SnHfGe2 (R3m)

SnHfGe2 was modelled from SnSiGe2 (R3m; itself made from SiGe by substitution) by replacing Si by Hf.

How was it computed?
We optimised the atoms and lattice with plane-wave PBEsol in VASP, keeping the symmetry. For comparison we relaxed it with the machine-learned potential PET-OMAD-S.

Computing times, on virtual CPUs of a shared server
Method | k-points | One run
PBEsol (VASP) | 10×10×10 | 2.8 min on 6 CPUs
r2SCAN (VASP) | 10×10×10 | 5.6 min on 4 CPUs
PET-OMAD-S | n/a | under 1 s on 1 CPU
One run is the wall time to compute the 8-atom cell from scratch, at fixed geometry with those k-points, plus any analysis of its bands, orbitals and charges, which differs between methods.

An atom moved by 1.3 Å as the cell relaxed, so its bonds may not be those that it was built with. A machine-learned potential finds that this structure, once disturbed, distorts and gains at least 9 meV per atom.

Where are the atoms?
The crystal is trigonal (R3m). Its primitive cell in JSON:
{"lattice_angstrom": [[-3.8145, 0.0, 0.0], [-1.9073, 0.0, -3.3035], [1.9073, -14.2228, 1.1012]], "species": ["Hf", "Hf", "Ge", "Ge", "Ge", "Ge", "Sn", "Sn"], "fractional": [[0.9807, 0.9807, 0.9421], [0.7161, 0.7161, 0.1482], [0.3485, 0.3485, 0.0454], [0.5642, 0.5642, 0.6926], [0.7863, 0.7863, 0.3588], [0.0896, 0.0896, 0.2688], [0.2656, 0.2656, 0.7969], [0.4991, 0.4991, 0.4973]]}

What does the calculation predict?
Property | PBEsol | PET-OMAD-S
Formation energy (eV/atom) | −0.071 | −0.098
Volume per atom (Å³) | 22.40 | 22.32

It has no band gap in PBEsol.

What is known of its stability?
At 0 K, PET-OMAD-S finds it unstable, with imaginary vibration at the zone centre (down to 66i cm⁻¹).